Trigonal Ba2SbTaS6 from first principles

This crystal was derived from Ba2BiTaS6 (R-3; itself made from Ba2BiTaO6 by substitution) by replacing Bi by Sb.

Method
Structure relaxed by PBE in the program VASP. Also run on that structure: the hybrid HSE06@PBE (GPAW). Relaxed separately: the machine-learned potential PET-OMat-S.

Computing times, on virtual CPUs of a shared server
Method | k-points | One run
PBE (VASP) | 4×4×4 | not given
HSE06@PBE (GPAW) | 2×2×2 | 1.8 min on 2 CPUs
PET-OMat-S | n/a | under 1 s on 1 CPU
One run is the wall time to compute the 10-atom cell from scratch, at fixed geometry with those k-points, plus any analysis of its bands, orbitals and charges, which differs between methods.

A machine-learned potential finds that this structure, once disturbed, distorts and gains at least 40 meV per atom. The formation energy's elemental references include the S8 molecule.

Structure
The crystal is trigonal (R-3). Its primitive cell in POSCAR format:
Ba2SbTaS6
1.0
3.6402 2.1016 5.6399
-3.6402 2.1016 5.6399
0 -4.2033 5.6399
S Ba Ta Sb
6 2 1 1
Direct
0.7288 0.1927 0.3318
0.1927 0.3318 0.7288
0.3318 0.7288 0.1927
0.2712 0.8073 0.6682
0.6682 0.2712 0.8073
0.8073 0.6682 0.2712
0.7476 0.7476 0.7476
0.2524 0.2524 0.2524
0.5 0.5 0.5
0 0 0

Ta has 6 S at 2.46 Å; Sb has 6 S at 2.71 Å.

Stability
At 0 K, PET-OMat-S finds it unstable against strain.

Properties
Property | Method and value
Band gap (eV) | PBE gives 0.63, HSE06@PBE gives 1.25
Formation energy (eV/atom) | PBE gives −1.206, PET-OMat-S gives −1.211
Volume per atom (Å³) | PBE gives 25.89, PET-OMat-S gives 25.85
Harmonic-mean electron mass (m_e) | PBE gives 0.171

In PBE the gap is indirect; the valence edge is mainly S p and Sb s; the conduction edge is mainly Ta d. mBJ in the program VASP has no result, as it failed a test of convergence.